Relaxed structures: TiCo

In TiCo, every Co atom was replaced by Ni, Cu, Rh or Pt. Each began in the structure of TiCo, and the atoms and the lattice relaxed within its symmetry.

TiRh (Pm-3m), held on the lattice of TiCo, relaxed in PBE (VASP):
{"group": "Pm-3m", "cell": {"a": 2.969}, "sites": [["Rh", "1b", 0.5, 0.5, 0.5], ["Ti", "1a", 0, 0, 0]]}
